Relaxed structures: TmPtP

Films of TmPtP with (11-20) faces were cut to different thicknesses. Each has the bulk's composition, and bare surfaces. The in-plane lattice was held at the bulk's, and all atoms relaxed.

TmPtP (P-6m2), spin-polarized, relaxed in PBEsol:
{"group": "P-6m2", "cell": {"a": 4.059, "c": 3.915}, "sites": [["P", "1f", "2/3", "1/3", 0.5], ["Pt", "1d", "1/3", "2/3", 0.5], ["Tm", "1a", 0, 0, 0]]}

TmPtP (P-6m2), spin-polarized, relaxed in r2SCAN:
{"group": "P-6m2", "cell": {"a": 4.075, "c": 3.97}, "sites": [["P", "1f", "2/3", "1/3", 0.5], ["Pt", "1d", "1/3", "2/3", 0.5], ["Tm", "1a", 0, 0, 0]]}

The (11-20) surface of TmPtP (P-6m2), 4.1 Å film, spin-polarized, relaxed in PBEsol:
6
Lattice="3.9152 0 0 0 7.0301 0 0 0 15.0294" pbc="T T F"
P 1.958 5.91 6.322
Tm 0 3.477 6.646
Pt 1.958 1.159 6.749
Pt 1.958 4.674 8.28
Tm 0 6.992 8.383
P 1.958 2.395 8.707

The (11-20) surface of TmPtP (P-6m2), 4.1 Å film, spin-polarized, relaxed in r2SCAN:
6
Lattice="3.9688 0 0 0 7.0586 0 0 0 15.0294" pbc="T T F"
P 1.984 5.922 6.318
Pt 1.984 1.157 6.735
Tm 0 3.51 6.681
Pt 1.984 4.686 8.294
Tm 0 7.039 8.349
P 1.984 2.392 8.712
